Relaxed structures: InAl4P2As3

In InAl4P2As3, every P atom was replaced by N or Sb. Each began in the structure of InAl4P2As3, and the atoms and the lattice relaxed within its symmetry.

InAl4P2As3 (I-4m2), relaxed in PBEsol (our DFT code):
{"group": "I-4m2", "cell": {"a": 4.008, "c": 28.363}, "sites": [["Al", "4e", 0, 0, 0.2001], ["Al", "4e", 0, 0, 0.393], ["As", "2c", 0, 0.5, 0.25], ["As", "4f", 0, 0.5, 0.0578], ["In", "2a", 0, 0, 0], ["P", "4f", 0, 0.5, 0.6536]]}

InAl4P2As3 (I-4m2), relaxed in vdW-DF3-opt2 (Quantum ESPRESSO):
{"group": "I-4m2", "cell": {"a": 4.024, "c": 28.496}, "sites": [["Al", "4e", 0, 0, 0.2003], ["Al", "4e", 0, 0, 0.3932], ["As", "2c", 0, 0.5, 0.25], ["As", "4f", 0, 0.5, 0.0578], ["In", "2a", 0, 0, 0], ["P", "4f", 0, 0.5, 0.6536]]}

InAl4P2As3 (I-4m2), relaxed in optB86b-vdW (VASP):
{"group": "I-4m2", "cell": {"a": 4.028, "c": 28.559}, "sites": [["Al", "4e", 0, 0, 0.2001], ["Al", "4e", 0, 0, 0.3927], ["As", "2c", 0, 0.5, 0.25], ["As", "4f", 0, 0.5, 0.0581], ["In", "2a", 0, 0, 0], ["P", "4f", 0, 0.5, 0.6537]]}

InAl4P2As3 (I-4m2), relaxed in r2SCAN+SOC (our DFT code):
{"group": "I-4m2", "cell": {"a": 4.012, "c": 28.444}, "sites": [["Al", "4e", 0, 0, 0.2002], ["Al", "4e", 0, 0, 0.393], ["As", "2c", 0, 0.5, 0.25], ["As", "4f", 0, 0.5, 0.0579], ["In", "2a", 0, 0, 0], ["P", "4f", 0, 0.5, 0.6536]]}

InAl4P2As3 (I-4m2), relaxed in HSE06 (our DFT code):
{"group": "I-4m2", "cell": {"a": 4.013, "c": 28.435}, "sites": [["Al", "4e", 0, 0, 0.2002], ["Al", "4e", 0, 0, 0.393], ["As", "2c", 0, 0.5, 0.25], ["As", "4f", 0, 0.5, 0.0578], ["In", "2a", 0, 0, 0], ["P", "4f", 0, 0.5, 0.6536]]}

InAl4P2As3 (I-4m2), relaxed in r2SCANh+SOC (our DFT code):
{"group": "I-4m2", "cell": {"a": 4.005, "c": 28.395}, "sites": [["Al", "4e", 0, 0, 0.2002], ["Al", "4e", 0, 0, 0.3931], ["As", "2c", 0, 0.5, 0.25], ["As", "4f", 0, 0.5, 0.0578], ["In", "2a", 0, 0, 0], ["P", "4f", 0, 0.5, 0.6536]]}

InAl4P2As3 (I-4m2), relaxed in LDA (CP2K):
{"group": "I-4m2", "cell": {"a": 3.979, "c": 28.171}, "sites": [["Al", "4e", 0, 0, 0.2002], ["Al", "4e", 0, 0, 0.3931], ["As", "2c", 0, 0.5, 0.25], ["As", "4f", 0, 0.5, 0.0579], ["In", "2a", 0, 0, 0], ["P", "4f", 0, 0.5, 0.6536]]}

InAl4N2As3 (I-4m2), relaxed in PBEsol (our DFT code):
{"group": "I-4m2", "cell": {"a": 3.713, "c": 25.494}, "sites": [["Al", "4e", 0, 0, 0.191], ["Al", "4e", 0, 0, 0.3725], ["As", "2c", 0, 0.5, 0.25], ["As", "4f", 0, 0.5, 0.0683], ["In", "2a", 0, 0, 0], ["N", "4f", 0, 0.5, 0.6588]]}

InAl4N2As3 (I-4m2), relaxed in vdW-DF3-opt2 (Quantum ESPRESSO):
{"group": "I-4m2", "cell": {"a": 3.721, "c": 25.83}, "sites": [["Al", "4e", 0, 0, 0.1918], ["Al", "4e", 0, 0, 0.3739], ["As", "2c", 0, 0.5, 0.25], ["As", "4f", 0, 0.5, 0.0676], ["In", "2a", 0, 0, 0], ["N", "4f", 0, 0.5, 0.6586]]}

InAl4N2As3 (I-4m2), relaxed in optB86b-vdW (VASP):
{"group": "I-4m2", "cell": {"a": 3.718, "c": 25.922}, "sites": [["Al", "4e", 0, 0, 0.1916], ["Al", "4e", 0, 0, 0.373], ["As", "2c", 0, 0.5, 0.25], ["As", "4f", 0, 0.5, 0.0682], ["In", "2a", 0, 0, 0], ["N", "4f", 0, 0.5, 0.6589]]}

InAl4N2As3 (I-4m2), relaxed in HSE06 (our DFT code):
{"group": "I-4m2", "cell": {"a": 3.72, "c": 25.455}, "sites": [["Al", "4e", 0, 0, 0.1912], ["Al", "4e", 0, 0, 0.3734], ["As", "2c", 0, 0.5, 0.25], ["As", "4f", 0, 0.5, 0.068], ["In", "2a", 0, 0, 0], ["N", "4f", 0, 0.5, 0.6587]]}

InAl4N2As3 (I-4m2), relaxed in LDA (CP2K):
{"group": "I-4m2", "cell": {"a": 3.679, "c": 25.462}, "sites": [["Al", "4e", 0, 0, 0.1916], ["Al", "4e", 0, 0, 0.3732], ["As", "2c", 0, 0.5, 0.25], ["As", "4f", 0, 0.5, 0.0681], ["In", "2a", 0, 0, 0], ["N", "4f", 0, 0.5, 0.6588]]}

InAl4Sb2As3 (I-4m2), relaxed in PBEsol (our DFT code):
{"group": "I-4m2", "cell": {"a": 4.207, "c": 29.726}, "sites": [["Al", "4e", 0, 0, 0.2043], ["Al", "4e", 0, 0, 0.4022], ["As", "2c", 0, 0.5, 0.25], ["As", "4f", 0, 0.5, 0.053], ["In", "2a", 0, 0, 0], ["Sb", "4f", 0, 0.5, 0.6511]]}

InAl4Sb2As3 (I-4m2), relaxed in vdW-DF3-opt2 (Quantum ESPRESSO):
{"group": "I-4m2", "cell": {"a": 4.224, "c": 29.87}, "sites": [["Al", "4e", 0, 0, 0.2043], ["Al", "4e", 0, 0, 0.4022], ["As", "2c", 0, 0.5, 0.25], ["As", "4f", 0, 0.5, 0.0529], ["In", "2a", 0, 0, 0], ["Sb", "4f", 0, 0.5, 0.6511]]}

InAl4Sb2As3 (I-4m2), relaxed in optB86b-vdW (VASP):
{"group": "I-4m2", "cell": {"a": 4.236, "c": 29.958}, "sites": [["Al", "4e", 0, 0, 0.2043], ["Al", "4e", 0, 0, 0.402], ["As", "2c", 0, 0.5, 0.25], ["As", "4f", 0, 0.5, 0.0532], ["In", "2a", 0, 0, 0], ["Sb", "4f", 0, 0.5, 0.6512]]}

InAl4Sb2As3 (I-4m2), relaxed in r2SCAN+SOC (our DFT code):
{"group": "I-4m2", "cell": {"a": 4.214, "c": 29.83}, "sites": [["Al", "4e", 0, 0, 0.2043], ["Al", "4e", 0, 0, 0.4021], ["As", "2c", 0, 0.5, 0.25], ["As", "4f", 0, 0.5, 0.0531], ["In", "2a", 0, 0, 0], ["Sb", "4f", 0, 0.5, 0.6511]]}

InAl4Sb2As3 (I-4m2), relaxed in HSE06 (our DFT code):
{"group": "I-4m2", "cell": {"a": 4.214, "c": 29.821}, "sites": [["Al", "4e", 0, 0, 0.2043], ["Al", "4e", 0, 0, 0.402], ["As", "2c", 0, 0.5, 0.25], ["As", "4f", 0, 0.5, 0.053], ["In", "2a", 0, 0, 0], ["Sb", "4f", 0, 0.5, 0.6511]]}

InAl4Sb2As3 (I-4m2), relaxed in r2SCANh+SOC (our DFT code):
{"group": "I-4m2", "cell": {"a": 4.202, "c": 29.805}, "sites": [["Al", "4e", 0, 0, 0.2043], ["Al", "4e", 0, 0, 0.4021], ["As", "2c", 0, 0.5, 0.25], ["As", "4f", 0, 0.5, 0.053], ["In", "2a", 0, 0, 0], ["Sb", "4f", 0, 0.5, 0.6511]]}

InAl4Sb2As3 (I-4m2), relaxed in LDA (CP2K):
{"group": "I-4m2", "cell": {"a": 4.174, "c": 29.478}, "sites": [["Al", "4e", 0, 0, 0.2042], ["Al", "4e", 0, 0, 0.4019], ["As", "2c", 0, 0.5, 0.25], ["As", "4f", 0, 0.5, 0.0532], ["In", "2a", 0, 0, 0], ["Sb", "4f", 0, 0.5, 0.6511]]}
